Crystal record: NiZn8 (I4/mmm)

NiZn8 was derived from PdAg8 (I4/mmm) by replacing Pd by Ni, then replacing Ag by Zn.

How was it computed?
The DFT code relaxed the cell in r2SCAN, with the DFT code's soft PAW datasets, plane waves to 500 eV, Gaussian smearing of 0.1 eV. A copy was also relaxed with the hybrid HSE03, PBEsol and the machine-learned potential PET-OMat-S.

Computing times, on virtual CPUs of a shared AMD EPYC server
Method | k-points | One run
r2SCAN | 8×8×8 | 48 s on 1 CPU
PBEsol | 8×8×8 | 37 s on 1 CPU
r2SCAN+rVV10 | 8×8×8 | 38 s on 1 CPU
HSE03 | 8×8×8 | 52 s on 8 CPUs
PET-OMat-S | n/a | under 1 s on 1 CPU
PBEsol+DMFT (w2dynamics) | 10×10×10 | not given
One run is the wall time to compute the 9-atom cell from scratch, at fixed geometry with those k-points, plus any analysis of its bands, orbitals and charges, which differs between methods. DMFT's k-points and times are for primitive cells, which can have fewer atoms, and one run covers its bands and all the iterations of its loop.

The properties listed below are for a state with no moment on Ni. HSE03 tends to make a metal's bands too wide and its moments too large, so a GGA is often nearer to measurement. HSE03 is the screened hybrid HSE with about the range that was first printed for it, which is shorter than HSE06's. The density of states is a broadened average over interpolated bands, and can be 20% or more from the value at the Fermi level itself.

Where are the atoms?
The crystal is tetragonal (I4/mmm). Its primitive cell in POSCAR format:
NiZn8
1.0
-4.0117 4.0117 1.8638
4.0117 -4.0117 1.8638
4.0117 4.0117 -1.8638
Ni Zn
1 8
Direct
0 0 0
0.3379 0.3379 0.6759
0.6621 0.6621 0.3241
0.3379 0.6621 0
0.6621 0.3379 0
0 0.3295 0.3295
0 0.6705 0.6705
0.3295 0 0.3295
0.6705 0 0.6705

What does the calculation predict?
Property | r2SCAN | HSE03 | PBEsol | PET-OMat-S
Formation energy (eV/atom) | −0.044 | n/a | −0.051 | −0.054
Volume per atom (Å³) | 13.33 | 13.99 | 13.18 | 14.09
Bulk modulus (GPa) | n/a | n/a | 108 | 85
Density of states at E_F (states/eV per atom) | 0.25 | 0.25 | 0.28 | n/a
Highest phonon at Γ (cm⁻¹) | 193 | n/a | 194 | 177

It has no band gap in r2SCAN, and the states at the Fermi level are mainly Zn p and Zn s. It has none in HSE03 either. Dynamical mean-field theory (PBEsol+DMFT in w2dynamics; U = 8.5 eV and J = 0.93 eV on Ni d) describes the paramagnet at 600 K. Such results depend on U and J. The paramagnet is a Fermi liquid. It has a mass enhancement of 1.1 and no large unscreened d moment.

What is known of its stability?
At 0 K, r2SCAN finds no imaginary vibration at the zone centre.